LuAsS4 (I41/amd)

This crystal was derived from LuVS4 (I41/amd; itself made from LaVO4 by substitution) by replacing V by As.

We optimised the atoms and lattice with plane-wave r2SCAN in VASP, keeping the symmetry. For comparison we relaxed it with PBEsol (VASP) and the machine-learned potential SevenNet-0.

Computing times, on virtual CPUs of a shared server
Method | k-points | One run
r2SCAN (VASP) | 6×6×6 | not given
r2SCAN (GPAW) | 6×6×6 | 6.6 min on 8 CPUs
PBEsol (VASP) | 6×6×6 | not given
SevenNet-0 | n/a | under 1 s on 1 CPU
One run is the wall time to compute the 12-atom cell from scratch, at fixed geometry with those k-points, plus any analysis of its bands, orbitals and charges, which differs between methods.

A machine-learned potential finds that this structure, once disturbed, distorts and gains at least 11 meV per atom. The density of states is a broadened average over interpolated bands, and can be 20% or more from the value at the Fermi level itself. The formation energy's elemental references include the S8 molecule.

The crystal is tetragonal, I41/amd (No. 141, origin choice 1), with a = 8.815 Å, c = 7.366 Å. Its sites are S 16h (0.318, 0, 0.049); As 4b (0, 0, 1/2); Lu 4a (0, 0, 0).

Property | r2SCAN | PBEsol | SevenNet-0
Band gap (eV) | 0.27 | 0.00 | n/a
Formation energy (eV/atom) | −0.912 | −0.777 | −0.747
Volume per atom (Å³) | 23.85 | 23.25 | 24.60
Bulk modulus (GPa) | n/a | n/a | 41
Density of states within 0.4 eV of E_F (states/eV per atom) | n/a | 0.11 | n/a

At 0 K, SevenNet-0 finds it unstable, with imaginary vibration at the zone centre (down to 61i cm⁻¹).